Relaxed structures: Li4GeO4

In Li4GeO4, a fraction x of the Ge atoms was replaced by Si. Every composition used one cell of 18 atoms with 2 of these sites, and the atoms and the lattice relaxed.

Li4GeO4 (Cmcm), relaxed in PBE (VASP):
{"group": "Cmcm", "cell": {"a": 7.857, "b": 7.397, "c": 6.111}, "sites": [["Ge", "4c", 0, 0.339, 0.25], ["Li", "8e", 0.1619, 0, 0], ["Li", "8g", 0.1472, 0.2733, 0.75], ["O", "8f", 0, 0.2035, 0.0061], ["O", "8g", 0.1952, 0.4623, 0.25]]}

Li4GeO4 (Cmcm), relaxed in PBEsol (GPAW):
{"group": "Cmcm", "cell": {"a": 7.868, "b": 7.42, "c": 6.108}, "sites": [["Ge", "4c", 0, 0.3391, 0.25], ["Li", "8e", 0.1614, 0, 0], ["Li", "8g", 0.1484, 0.274, 0.75], ["O", "8f", 0, 0.2038, 0.0066], ["O", "8g", 0.1949, 0.4616, 0.25]]}

Li4GeO4 (Cmcm), relaxed in LAK (VASP):
{"group": "Cmcm", "cell": {"a": 7.83, "b": 7.341, "c": 6.102}, "sites": [["Ge", "4c", 0, 0.3401, 0.25], ["Li", "8e", 0.1608, 0, 0], ["Li", "8g", 0.1467, 0.2707, 0.75], ["O", "8f", 0, 0.2039, 0.0053], ["O", "8g", 0.1965, 0.4643, 0.25]]}

Li8SiGeO8 (Amm2), relaxed in PBE (VASP):
{"group": "Amm2", "cell": {"a": 6.023, "b": 7.736, "c": 7.372}, "sites": [["Ge", "2b", 0.5, 0, 0.6629], ["Li", "4d", 0, 0.1485, 0.7222], ["Li", "4e", 0.5, 0.1474, 0.2739], ["Li", "8f", 0.2435, 0.1631, 0.001], ["O", "4c", 0.2289, 0, 0.2082], ["O", "4c", 0.2537, 0, 0.7991], ["O", "4d", 0, 0.1818, 0.4555], ["O", "4e", 0.5, 0.1978, 0.5395], ["Si", "2a", 0, 0, 0.3364]]}

Li8SiGeO8 (Amm2), relaxed in PBEsol (GPAW):
{"group": "Amm2", "cell": {"a": 6.023, "b": 7.749, "c": 7.399}, "sites": [["Ge", "2b", 0.5, 0, 0.6627], ["Li", "4d", 0, 0.1498, 0.7217], ["Li", "4e", 0.5, 0.1483, 0.2747], ["Li", "8f", 0.2435, 0.1626, 0.0011], ["O", "4c", 0.2288, 0, 0.2083], ["O", "4c", 0.2541, 0, 0.7987], ["O", "4d", 0, 0.1817, 0.4548], ["O", "4e", 0.5, 0.1974, 0.5399], ["Si", "2a", 0, 0, 0.3364]]}

Li8SiGeO8 (Amm2), relaxed in LAK (VASP):
{"group": "Amm2", "cell": {"a": 6.001, "b": 7.693, "c": 7.315}, "sites": [["Ge", "2b", 0.5, 0, 0.6621], ["Li", "4d", 0, 0.1483, 0.7241], ["Li", "4e", 0.5, 0.1466, 0.2716], ["Li", "8f", 0.2426, 0.1624, 0.0013], ["O", "4c", 0.2276, 0, 0.2091], ["O", "4c", 0.2525, 0, 0.7993], ["O", "4d", 0, 0.1812, 0.456], ["O", "4e", 0.5, 0.1994, 0.5376], ["Si", "2a", 0, 0, 0.3372]]}

Li4SiO4 (Cmcm), relaxed in PBE (VASP):
{"group": "Cmcm", "cell": {"a": 7.617, "b": 7.348, "c": 5.932}, "sites": [["Li", "8e", 0.1642, 0, 0], ["Li", "8g", 0.1488, 0.2784, 0.75], ["O", "8f", 0, 0.2054, 0.0184], ["O", "8g", 0.1843, 0.4533, 0.25], ["Si", "4c", 0, 0.3342, 0.25]]}

Li4SiO4 (Cmcm), relaxed in LAK (VASP):
{"group": "Cmcm", "cell": {"a": 7.557, "b": 7.288, "c": 5.896}, "sites": [["Li", "8e", 0.1638, 0, 0], ["Li", "8g", 0.1484, 0.2769, 0.75], ["O", "8f", 0, 0.2059, 0.0194], ["O", "8g", 0.1839, 0.4535, 0.25], ["Si", "4c", 0, 0.3347, 0.25]]}
